Relaxed structures: TaWMoN3

A uniaxial stress strained TaWMoN3 along [0001]. Positive strain is tensile. The atoms and the rest of the lattice relaxed, so that the only stress is the imposed one.

TaWMoN3 (R3), relaxed in r2SCAN (VASP):
{"group": "R3", "cell": {"a": 4.97, "c": 17.346}, "sites": [["Mo", "3a", 0, 0, 0.1658], ["Mo", "3a", 0, 0, 0.5], ["N", "9b", 0.0001, 0.6702, 0.9171], ["N", "9b", 0.0025, 0.3354, 0.4163], ["Ta", "3a", 0, 0, 0.8338], ["Ta", "3a", 0, 0, 0.9999], ["W", "3a", 0, 0, 0.3332], ["W", "3a", 0, 0, 0.6671]]}

TaWMoN3 (R3), relaxed in PBEsol (Quantum ESPRESSO):
{"group": "R3", "cell": {"a": 4.938, "c": 17.213}, "sites": [["Mo", "3a", 0, 0, 0.1659], ["Mo", "3a", 0, 0, 0.5], ["N", "9b", 0.0001, 0.6682, 0.9168], ["N", "9b", 0.002, 0.3342, 0.4165], ["Ta", "3a", 0, 0, 0.8338], ["Ta", "3a", 0, 0, 0.9999], ["W", "3a", 0, 0, 0.3332], ["W", "3a", 0, 0, 0.667]]}

TaWMoN3 (R3), -0.75% uniaxial strain along [0001], relaxed in r2SCAN (VASP):
{"group": "R3", "cell": {"a": 4.98, "c": 17.216}, "sites": [["Mo", "3a", 0, 0, 0.5], ["Mo", "3a", 0, 0, 0.8341], ["N", "9b", 0.0005, 0.3313, 0.2504], ["N", "9b", 0.0036, 0.6668, 0.7496], ["Ta", "3a", 0, 0, 0.1663], ["Ta", "3a", 0, 0, 0], ["W", "3a", 0, 0, 0.3331], ["W", "3a", 0, 0, 0.6668]]}

TaWMoN3 (R3), -0.75% uniaxial strain along [0001], relaxed in PBEsol (Quantum ESPRESSO):
{"group": "R3", "cell": {"a": 4.948, "c": 17.084}, "sites": [["Mo", "3a", 0, 0, 0.5], ["Mo", "3a", 0, 0, 0.834], ["N", "9b", 0.0008, 0.3354, 0.9168], ["N", "9b", 0.0016, 0.6668, 0.7498], ["Ta", "3a", 0, 0, 0.1663], ["Ta", "3a", 0, 0, 0], ["W", "3a", 0, 0, 0.3331], ["W", "3a", 0, 0, 0.6668]]}

TaWMoN3 (R3), +0.75% uniaxial strain along [0001], relaxed in r2SCAN (VASP):
{"group": "R3", "cell": {"a": 4.96, "c": 17.476}, "sites": [["Mo", "3a", 0, 0, 0.5], ["Mo", "3a", 0, 0, 0.8343], ["N", "9b", 0.0003, 0.3312, 0.2503], ["N", "9b", 0.0034, 0.6667, 0.7496], ["Ta", "3a", 0, 0, 0.0002], ["Ta", "3a", 0, 0, 0.1661], ["W", "3a", 0, 0, 0.3328], ["W", "3a", 0, 0, 0.6668]]}

TaWMoN3 (R3), +0.75% uniaxial strain along [0001], relaxed in PBEsol (Quantum ESPRESSO):
{"group": "R3", "cell": {"a": 4.929, "c": 17.342}, "sites": [["Mo", "3a", 0, 0, 0.1658], ["Mo", "3a", 0, 0, 0.5], ["N", "9b", 0.0001, 0.6682, 0.9168], ["N", "9b", 0.002, 0.3343, 0.4165], ["Ta", "3a", 0, 0, 0.8339], ["Ta", "3a", 0, 0, 0.9998], ["W", "3a", 0, 0, 0.3332], ["W", "3a", 0, 0, 0.6671]]}

TaWMoN3 (R3), +1.5% uniaxial strain along [0001], relaxed in r2SCAN (VASP):
{"group": "R3", "cell": {"a": 4.951, "c": 17.606}, "sites": [["Mo", "3a", 0, 0, 0.1656], ["Mo", "3a", 0, 0, 0.5], ["N", "9b", 0.0001, 0.67, 0.9171], ["N", "9b", 0.0024, 0.3355, 0.4163], ["Ta", "3a", 0, 0, 0.834], ["Ta", "3a", 0, 0, 0.9996], ["W", "3a", 0, 0, 0.3332], ["W", "3a", 0, 0, 0.6673]]}

TaWMoN3 (R3), +1.5% uniaxial strain along [0001], relaxed in PBEsol (Quantum ESPRESSO):
{"group": "R3", "cell": {"a": 4.92, "c": 17.471}, "sites": [["Mo", "3a", 0, 0, 0.1657], ["Mo", "3a", 0, 0, 0.5], ["N", "9b", 0.0001, 0.6682, 0.9168], ["N", "9b", 0.002, 0.3344, 0.4165], ["Ta", "3a", 0, 0, 0.834], ["Ta", "3a", 0, 0, 0.9997], ["W", "3a", 0, 0, 0.3333], ["W", "3a", 0, 0, 0.6673]]}

TaWMoN3 (R3), +1.5% uniaxial strain along [0001], other dimensions held, relaxed in r2SCAN (VASP):
{"group": "R3", "cell": {"a": 4.97, "c": 17.606}, "sites": [["Mo", "3a", 0, 0, 0.1656], ["Mo", "3a", 0, 0, 0.5], ["N", "9b", 0.0001, 0.6703, 0.9171], ["N", "9b", 0.0025, 0.3357, 0.4163], ["Ta", "3a", 0, 0, 0.834], ["Ta", "3a", 0, 0, 0.9997], ["W", "3a", 0, 0, 0.3332], ["W", "3a", 0, 0, 0.6673]]}

TaWMoN3 (R3), +1.5% uniaxial strain along [0001], other dimensions held, relaxed in PBEsol (Quantum ESPRESSO):
{"group": "R3", "cell": {"a": 4.938, "c": 17.471}, "sites": [["Mo", "3a", 0, 0, 0.1657], ["Mo", "3a", 0, 0, 0.5], ["N", "9b", 0.0001, 0.6684, 0.9169], ["N", "9b", 0.0021, 0.3345, 0.4165], ["Ta", "3a", 0, 0, 0.8339], ["Ta", "3a", 0, 0, 0.9997], ["W", "3a", 0, 0, 0.3332], ["W", "3a", 0, 0, 0.6672]]}
